Hexagonal Zr5Al from first principles

This crystal was built from Ti5Al (P-62m) by replacing Ti by Hf, then replacing Hf by Zr.

Method
We optimised the atoms and lattice with plane-wave r2SCAN in VASP, keeping the symmetry. We then ran the hybrid HSE06 (VASP) and RPA@r2SCAN (VASP) on the result. For comparison we relaxed it with PBEsol (VASP).

Computing times, on virtual CPUs of a shared Intel Xeon server
Method | k-points | One run
r2SCAN (VASP) | 9×9×8 | not given
r2SCAN (GPAW) | 9×9×8 | 3.9 min on 6 CPUs
PBEsol (VASP) | 9×9×8 | not given
LAK (VASP) | 9×9×8 | not given
rMS-RPBEl (VASP) | 9×9×8 | not given
HSE06 (VASP) | 8×8×6 | not given
RPA@r2SCAN (VASP) | n/a | not given
One run is the wall time to compute the 6-atom cell from scratch, at fixed geometry with those k-points, plus any analysis of its bands, orbitals and charges, which differs between methods. HSE06 (VASP) takes its exact exchange from every second k-point along each axis. The RPA's time for a cell covers about twenty starts of its program, on the primitive cell and several k-meshes, which count as one run.

The RPA's numerical error is about 5 meV per atom in a crystal with a clear gap and 15 in one without, or at times three times that, so it doesn't resolve smaller differences. HSE06 tends to make a metal's bands too wide and its moments too large, so a GGA is often nearer to measurement. The density of states is a broadened average over interpolated bands, and can be 20% or more from the value at the Fermi level itself.

Structure
The crystal is hexagonal, P-62m (No. 189), with a = 5.496 Å, c = 5.072 Å. Its sites are Al 1a (0, 0, 0); Zr 2c (1/3, 2/3, 0), 3g (0, 0.6832, 1/2).

Properties
Property | r2SCAN | HSE06 | PBEsol | RPA@r2SCAN
Formation energy (eV/atom) | −0.151 | n/a | −0.144 | −0.139
Volume per atom (Å³) | 22.11 | n/a | 21.32 | n/a
Density of states within 0.4 eV of E_F (states/eV per atom) | 0.86 | 0.58 | 0.97 | n/a

It has no band gap in r2SCAN, and the states at the Fermi level are mainly Zr d. It has none in HSE06 either.

Stability
At 0 K, the machine-learned potential PET-OMAD-S finds no imaginary vibration in a supercell of 48 atoms.